Tetragonal TaV2O6 from first principles

The starting structure is that of ReCr2O6 (P42/mnm), with Cr replaced by V, and Re replaced by Ta.

Method
VASP relaxed the atoms and the lattice in PBE+U, with PBE PAW potentials (O, V_pv, Ta_pv), a 520 eV cutoff, Gaussian smearing of 0.05 eV, U = 3.25 eV on V d and 5×5×3 k-points along the computed cell's own vectors. r2SCAN was run once at that geometry, with no U, from the same starting spins. The spins are collinear and spin–orbit coupling is left out, so no moment has an orbital part. An atom's moment is the part within a sphere round it, so the atoms' moments needn't add up to the cell's. In a test, such moments on V to Ni lay typically 0.2 to 0.4 μB from measured ordered moments. In a test, a search of spin orders like the one below ended with antiparallel spins for three in four known antiferromagnets, and with parallel ones for seven in eight ferromagnets.

Computing times, on virtual CPUs of a shared Intel Xeon server
Method | k-points | Work | Runs | Total CPU time
PBE+U (VASP) | 5×5×3 | 1 cell of 18 atoms, relaxed | 26 | 10 h
r2SCAN (VASP) | 5×5×3 | 1 cell of 18 atoms, fixed geometry | 1 | 67 min
A total includes any relaxation, mostly from another method's geometry, and further runs for band edges, spin states, other properties or references, whose cells and meshes can differ.

The relaxed crystal lies within 0.1 Å of the higher symmetry P42/mnm. In a test of crystals so near a higher symmetry, about one in twenty had stopped over 1 meV per atom short of its minimum. The PBE+U formation energy is against the pure elements, each relaxed by the same method but with no U on V. It includes the fitted corrections of Wang et al. (2021) that the Materials Project uses: −0.687 eV for each O and −1.700 eV for each V. In a test on known compounds, such values lay typically 0.05 eV per atom from measured enthalpies, and over 0.18 in one case of ten. It doesn't show whether the crystal is stable against other compounds.

Structure
The crystal is tetragonal, P42nm (No. 102), with a = 4.661 Å, c = 9.191 Å. These and the sites are of the conventional cell, and the computed one has 18 atoms.

Element | Site | Position | Spin moment in PBE+U (μB) | Spin moment in r2SCAN (μB)
O | 4c | 0.1941, 0.8059, 0.1649 | −0.02 | −0.03
O | 4c | 0.2934, 0.2934, 0.3368 | −0.04 | −0.05
O | 4c | 0.1970, 0.8030, 0.4949 | −0.02 | −0.02
V | 2a | 0, 0, 0.3334 | 1.12 | 1.23
V | 2a | 0, 0, 0.6659 | 1.86 | 1.72
Ta | 2a | 0, 0, 0.9991 | 0.04 | 0.06

Results
Property | Method and value
Net spin moment of the 18-atom cell | PBE+U gives 6.00 μB, r2SCAN gives 6.00 μB
Formation energy | PBE+U gives −2.852 eV/atom
Volume | PBE+U gives 11.09 Å³ per atom

In PBE+U the state given has parallel spins, and a gap at the computed k-points. Its spins started with sizes of 3 μB on V. The crystal was first relaxed from a start with parallel spins, and two other patterns of signs were then tried at that geometry. The first state was taken further. The nearest other had antiparallel spins that cancel, and lay 51 meV per atom of V above it. An order that wasn't tried may lie lower. While the symmetry was kept, the lowest of these states had partly filled d levels and no gap. So it was relaxed again with no symmetry, which lets the d orbitals fill otherwise. That lowered it by 27 meV per atom, and gave the structure and values here. The orders weren't compared again. Any distortions of under 0.02 Å were then averaged out. The crystal started in the space group P42/mnm and ended in P42nm. That change may belong to this one state at 0 K, and need not be seen in a sample.